Cd6ZnS7 (R3m)

The starting structure is that of CdS (F-43m), with 1/7 of the Cd replaced by Zn in one ordered arrangement.

r2SCAN: meta-GGA DFT, gave the structure
HSE06: hybrid DFT, at the r2SCAN geometry

Computing times, on virtual CPUs of a shared AMD EPYC server
Method | k-points | One run
r2SCAN | 7×7×7 | 2.3 min on 2 CPUs
r2SCAN+rVV10 | 7×7×7 | 90 s on 2 CPUs
HSE06 | 4×4×4 | 86 s on 4 CPUs
B3LYP+SOC | 4×4×4 | 3.6 min on 16 CPUs
One run is the wall time to compute the 14-atom cell from scratch, at fixed geometry with those k-points, plus any analysis of its bands, orbitals and charges, which differs between methods.

The formation energy's elemental references include the S8 molecule. For the thermal conductivity, force constants were fitted to randomly displaced supercells, with k-meshes of their own, for the phonons' Boltzmann equation with three-phonon, four-phonon and isotope scattering. The crystal is perfect, ordered and at its 0 K volume, and conduction and scattering by electrons are left out. With r2SCAN or PBEsol, half of about 90 measured crystals came within a fifth and nine in ten within a factor of 2, not counting the softest and most anharmonic, for which no value is given. Where no program gave Born charges under r2SCAN, PBEsol's were used, which in eleven tests changed a value by up to 4%. A random alloy can conduct several times less than an ordered one, and tens of times less if its masses differ widely. A learned potential lacks long-range dipole forces, and is typically 10 to 25% from DFT.

Band gap (eV): r2SCAN gives 1.59, HSE06 gives 2.17
Formation energy (eV/atom): r2SCAN gives −0.833
Volume per atom (Å³): r2SCAN gives 24.53
Mean lattice thermal conductivity at 300 K (W/(m K)): r2SCAN gives 7.67

In r2SCAN the gap is direct; the valence edge is mainly S p; the conduction edge is mainly Cd s and S s.

At 0 K, r2SCAN finds no imaginary vibration at the zone centre, though PBEsol in a DFT program finds a vibration that is very soft or unstable.

Trigonal, R3m (No. 160, hexagonal axes), with a = 4.100 Å, c = 70.755 Å
S 3a (0, 0, 0.9626), 3a (0, 0, 0.2472), 3a (0, 0, 0.5385), 3a (0, 0, 0.8235), 3a (0, 0, 0.1083), 3a (0, 0, 0.3930), 3a (0, 0, 0.6778)
Zn 3a (0, 0, 0.5714)
Cd 3a (0, 0, 0.9984), 3a (0, 0, 0.2832), 3a (0, 0, 0.8593), 3a (0, 0, 0.1441), 3a (0, 0, 0.4289), 3a (0, 0, 0.7137)